Relaxed structures: WMoC2

In WMoC2, one C atom in 18 was replaced by B, O or S. All runs used one cell of 36 atoms, in which the atoms and the lattice relaxed.

WMoC2 (P-3m1), relaxed in LDA (VASP):
{"group": "P-3m1", "cell": {"a": 2.882, "c": 5.682}, "sites": [["C", "2d", "1/3", "2/3", 0.2496], ["Mo", "1b", 0, 0, 0.5], ["W", "1a", 0, 0, 0]]}

B substituting for C in WMoC2 (P-3m1), 1 in 18, relaxed in LDA (VASP):
{"group": "R3m", "cell": {"a": 8.663, "c": 17.064}, "sites": [["B", "3a", 0, 0, 0.8616], ["C", "3a", 0, 0, 0.1944], ["C", "3a", 0, 0, 0.5275], ["C", "9b", 0.1107, 0.2214, 0.6951], ["C", "9b", 0.1107, 0.2215, 0.361], ["C", "9b", 0.1111, 0.2221, 0.0277], ["C", "18c", 0, 0.333, 0.861], ["Mo", "9b", 0.2205, 0.441, 0.6121], ["Mo", "9b", 0.2217, 0.1109, 0.6108], ["Mo", "9b", 0.2221, 0.4443, 0.9443], ["W", "9b", 0.2206, 0.4413, 0.4435], ["W", "9b", 0.2216, 0.1108, 0.1114], ["W", "9b", 0.2222, 0.4444, 0.111]]}

O substituting for C in WMoC2 (P-3m1), 1 in 18, relaxed in LDA (VASP):
{"group": "R3m", "cell": {"a": 8.63, "c": 17.076}, "sites": [["C", "3a", 0, 0, 0.1944], ["C", "3a", 0, 0, 0.5277], ["C", "9b", 0.1094, 0.5547, 0.3605], ["C", "9b", 0.11, 0.555, 0.0283], ["C", "9b", 0.1111, 0.2221, 0.0283], ["C", "18c", 0.0019, 0.3339, 0.5276], ["Mo", "9b", 0.2197, 0.4393, 0.6126], ["Mo", "9b", 0.2214, 0.4428, 0.9447], ["Mo", "9b", 0.2221, 0.4441, 0.2776], ["O", "3a", 0, 0, 0.8598], ["W", "9b", 0.2197, 0.4395, 0.4429], ["W", "9b", 0.2218, 0.4435, 0.1114], ["W", "9b", 0.222, 0.444, 0.778]]}

S substituting for C in WMoC2 (P-3m1), 1 in 18, relaxed in LDA (VASP):
{"group": "R3m", "cell": {"a": 8.692, "c": 17.178}, "sites": [["C", "3a", 0, 0, 0.1943], ["C", "3a", 0, 0, 0.5277], ["C", "9b", 0.1097, 0.2194, 0.36], ["C", "9b", 0.1102, 0.2204, 0.6954], ["C", "9b", 0.1103, 0.5551, 0.6952], ["C", "18c", 0.0023, 0.334, 0.1942], ["Mo", "9b", 0.2162, 0.4323, 0.6147], ["Mo", "9b", 0.2218, 0.4435, 0.9441], ["Mo", "9b", 0.2221, 0.111, 0.6106], ["S", "3a", 0, 0, 0.8618], ["W", "9b", 0.216, 0.4319, 0.441], ["W", "9b", 0.222, 0.111, 0.1117], ["W", "9b", 0.2222, 0.4443, 0.1111]]}
